Computed properties of Sn2Sb2STe4 (P-3m1)

The starting structure is a calculated one, made by putting other elements into a structure from the Materials Project or the Crystallography Open Database and relaxing it with the learned potential PET-OMat.

Method
Structure relaxed by r2SCAN+rVV10 in our DFT code. Also run on that structure: the hybrid HSE06 (our DFT code). Relaxed separately: rVV10 (our DFT code).

Computing times, on virtual CPUs of a shared AMD EPYC server
Method | k-points | One run
r2SCAN+rVV10 (our DFT code) | 8×8×2 | 79 s on 1 CPU
rVV10 (our DFT code) | 8×8×2 | 47 s on 1 CPU
r2SCAN-L (VASP) | 8×8×2 | not given
LAK (VASP) | 8×8×2 | not given
HSE06 (our DFT code) | 8×8×2 | 1.8 min on 6 CPUs
PBE0 (PySCF) | 4×4×1 | not given
One run is the wall time to compute the 9-atom cell from scratch, at fixed geometry with those k-points, plus any analysis of its bands, orbitals and charges, which differs between methods.

Spin-orbit coupling is left out of the properties listed below, though the crystal holds Sb and Te. The formation energy's elemental references include the S8 molecule.

Properties
Property | Method and value
Band gap (eV) | r2SCAN+rVV10 gives 0.22, HSE06 gives 0.35, rVV10 gives 0.04
Formation energy (eV/atom) | r2SCAN+rVV10 gives −0.237, rVV10 gives −0.257
Volume per atom (Å³) | r2SCAN+rVV10 gives 30.59, rVV10 gives 32.10
Bulk modulus (GPa) | rVV10 gives 38
Harmonic-mean electron mass (m_e) | HSE06 gives 0.115
Harmonic-mean hole mass (m_e) | HSE06 gives 0.09

The r2SCAN+rVV10 gap is so narrow that the bands may be crossed or inverted. PBE0 typically makes a semiconductor's gap 0.5 eV too wide. The hybrid PBE0 in the program PySCF disagrees on the band gap, giving 0.98 eV.

Stability
At 0 K, r2SCAN+rVV10 finds a vibration that is very soft or unstable, though local-orbital LDA in the program CP2K finds no imaginary vibration at the zone centre.

Structure
Trigonal, P-3m1 (No. 164), with a = 4.287 Å, c = 17.298 Å
S 1a (0, 0, 0)
Sn 2d (1/3, 2/3, 0.0903)
Sb 2c (0, 0, 0.3157)
Te 2d (1/3, 2/3, 0.4131), 2d (2/3, 1/3, 0.2000)

Sn has 3 S at 2.93 and 3 Te at 3.12 Å; Sb has 6 Te at 2.99 to 3.18 Å.